Relaxed structures: Sr3GaP3

One point defect at a time was put into Sr3GaP3: Sr vacancy (8-fold site); Sr vacancy (7-fold site). The perfect cell has 28 atoms. Its lattice was held, and the atoms relaxed.

Sr3GaP3 (Cmce), relaxed in PBEsol (VASP):
{"group": "Cmce", "cell": {"a": 18.629, "b": 6.345, "c": 12.313}, "sites": [["Ga", "8d", 0.0862, 0, 0], ["P", "8f", 0, 0.2055, 0.1023], ["P", "16g", 0.159, 0.2052, 0.8795], ["Sr", "8f", 0, 0.1783, 0.351], ["Sr", "16g", 0.1765, 0.1901, 0.6307]]}

A neutral Sr vacancy (8-fold site) in Sr3GaP3 (Cmce), 28-atom cell, relaxed in PBEsol (VASP):
27
Lattice="0 -6.3447 0 -9.3145 3.1724 0 0 0 -12.3128" pbc="T T T"
P 0 -1.337 -11.029
P -2.936 -5.088 -10.866
P -6.379 -1.916 -10.866
Sr -3.284 -1.912 -10.704
Sr -6.031 1.261 -10.704
Sr 0 -4.386 -10.534
Sr 0 -1.159 -7.985
Sr -3.273 -5.129 -7.767
Sr -6.041 -1.956 -7.767
P -2.969 -1.89 -7.628
P -6.345 1.283 -7.628
P 0 -4.506 -7.417
Ga -1.577 -3.185 -6.138
Ga -7.738 -0.012 -6.138
P 0 -1.89 -4.888
P -2.969 -4.49 -4.686
P -6.345 -1.318 -4.686
Sr -3.265 -1.229 -4.5
Sr -6.049 1.943 -4.5
Sr 0 -5.207 -4.201
Sr -3.088 -4.257 -1.578
Sr -6.226 -1.085 -1.578
P -3.197 -1.155 -1.425
P -6.117 2.017 -1.425
P 0 -4.947 -1.203
Ga -7.837 -3.343 -0.196
Ga -1.477 -0.171 -0.196

A neutral Sr vacancy (7-fold site) in Sr3GaP3 (Cmce), 28-atom cell, spin-polarized, relaxed in PBEsol (VASP):
27
Lattice="0 -6.3447 0 -9.3145 3.1724 0 0 0 -12.3128" pbc="T T T"
Ga -7.801 -3.198 -12.282
P -0.127 -1.319 -11.057
P -3.066 -5.064 -10.907
P -6.439 -1.884 -10.792
Sr -3.358 -1.974 -10.713
Sr -6.102 1.207 -10.679
Sr -0.101 -4.357 -10.501
Sr -9.276 1.917 -7.982
Sr -3.26 -5.142 -7.768
P -6.32 1.325 -7.709
Sr -6.163 -1.9 -7.609
P -2.959 -1.925 -7.64
P -0.016 -4.582 -7.515
Ga -1.477 -3.247 -6.212
Ga -7.143 0.609 -5.661
P -9.311 1.299 -4.911
P -2.789 -4.51 -4.725
Sr -3.231 -1.264 -4.592
P -6.242 -1.192 -4.61
Sr -9.09 -2.036 -4.454
Sr -0.044 -2.054 -1.872
Sr -3.438 -4.432 -1.762
Sr -6.09 -1.243 -1.602
P -3.037 -1.343 -1.506
P -6.44 1.857 -1.39
P -0.05 -5.088 -1.315
Ga -1.691 -0.008 -0.067
